Trigonal Mg2ScBiO6 from first principles

The starting structure is a calculated one from the Alexandria database (agm004951958).

Structure relaxed by r2SCAN in the program VASP. Relaxed separately: the hybrid HSE06 (VASP) and PBEsol (VASP).

Computing times, on virtual CPUs of a shared Intel Xeon server
Method | k-points | One run
r2SCAN (VASP) | 5×5×5 | 2.9 min on 1 CPU
PBEsol (VASP) | 5×5×5 | 81 s on 1 CPU
mBJ (VASP) | 5×5×5 | 2.8 min on 1 CPU
MS0 (VASP) | 5×5×5 | 3.7 min on 1 CPU
HSE06 (VASP) | 3×3×3 | 3.3 min on 16 CPUs
HSEsol (VASP) | 3×3×3 | 3.1 min on 16 CPUs
One run is the wall time to compute the 10-atom cell from scratch, at fixed geometry with those k-points, plus any analysis of its bands, orbitals and charges, which differs between methods. Semilocal runs correct the energies, forces and stresses of HSE06 (VASP) and HSEsol (VASP) for a coarse k-mesh, and a single run's time leaves them out.

Spin-orbit coupling is left out of the properties listed below, though the crystal holds Bi. The HSE06 k-mesh is coarse, which can put its gap about 0.05 eV off.

data_Mg2ScBiO6
_symmetry_space_group_name_H-M 'R3'
_symmetry_Int_Tables_number 146
_cell_length_a 5.296
_cell_length_b 5.296
_cell_length_c 14.248
_cell_angle_alpha 90
_cell_angle_beta 90
_cell_angle_gamma 120
loop_
_atom_site_label
_atom_site_fract_x
_atom_site_fract_y
_atom_site_fract_z
O1 0.3029 0.2982 0.1021
O2 0.0349 0.365 0.2691
Mg1 0 0 0.2073
Mg2 0 0 0.7069
Sc1 0 0 0.4956
Bi1 0 0 0

Mg has 6 O at 2.04 to 2.19 Å; Sc has 6 O at 2.06 to 2.20 Å; Bi has 6 O at 2.08 to 2.16 Å.

Band gap (eV): r2SCAN gives 2.48, HSE06 gives 3.74, PBEsol gives 1.97
Formation energy (eV/atom): r2SCAN gives −2.530, HSE06 gives −2.366, PBEsol gives −2.376
Volume per atom (Å³): r2SCAN gives 11.54, HSE06 gives 11.47, PBEsol gives 11.54
Mean static permittivity: PBEsol gives 14.4
Bulk modulus (GPa): r2SCAN gives 153, PBEsol gives 147
Harmonic-mean electron mass (m_e): r2SCAN gives 0.572, HSE06 gives 0.556, PBEsol gives 0.495

In r2SCAN the gap is indirect; the valence edge is mainly O p; the conduction edge is mainly O p and Bi s. mBJ in the program VASP disagrees on the harmonic-mean electron mass, giving 0.887 m_e.

At 0 K, PBEsol finds no imaginary vibration at the zone centre.